Computed properties of MgCd3Zn4O8 (P3m1)

MgCd3Zn4O8 was derived from CdZnO2 (P3m1; itself made from ZnO by substitution) by replacing 25% of the Cd by Mg in an ordered pattern.

The geometry is from PBEsol (VASP, 520 eV cutoff) under symmetry constraints. Values from the machine-learned potential MACE-MPA-0+D3(BJ) follow a separate relaxation.

Computing times, on virtual CPUs of a shared server
Method | k-points | One run
PBEsol (VASP) | 5×4×4 | 4.4 min on 1 CPU
MACE-MPA-0+D3(BJ) | n/a | under 1 s on 1 CPU
One run is the wall time to compute the 16-atom cell from scratch, at fixed geometry with those k-points, plus any analysis of its bands, orbitals and charges, which differs between methods.

The crystal is trigonal (P3m1). Its primitive cell in fractional coordinates:
a, b, c = 5.47, 6.727, 6.727 Å; α, β, γ = 120°, 90°, 90°
O 0.859 0.0269 0.0134
O 0.854 0 0.5
O 0.859 0.4866 0.0134
O 0.859 0.4866 0.4731
O 0.366 0.3333 0.1667
O 0.4085 0.3357 0.6678
O 0.4085 0.8322 0.1643
O 0.4085 0.8322 0.6678
Zn 0.5014 0.008 0.004
Zn 0.5002 0 0.5
Zn 0.5014 0.496 0.004
Zn 0.5014 0.496 0.492
Mg 0.9989 0.3333 0.1667
Cd 0.0056 0.3397 0.6698
Cd 0.0056 0.8302 0.1603
Cd 0.0056 0.8302 0.6698

Mg has 4 O at 1.94 to 2.01 Å; Zn has 4 O at 1.94 to 2.03 Å; Cd has 4 O at 2.15 to 2.20 Å.

Property | PBEsol | MACE-MPA-0+D3(BJ)
Band gap (eV) | 0.39 | n/a
Formation energy (eV/atom) | −1.432 | −1.542
Volume per atom (Å³) | 13.40 | 13.66
Bulk modulus (GPa) | n/a | 112
Harmonic-mean electron mass (m_e) | 0.099 | n/a
Harmonic-mean hole mass (m_e) | 0.31 | n/a

In PBEsol the gap is direct in this ordered cell; the valence edge is mainly O p; the conduction edge is mainly O s, Zn s and Cd s.

At 0 K, MACE-MPA-0+D3(BJ) finds no imaginary vibration at the zone centre.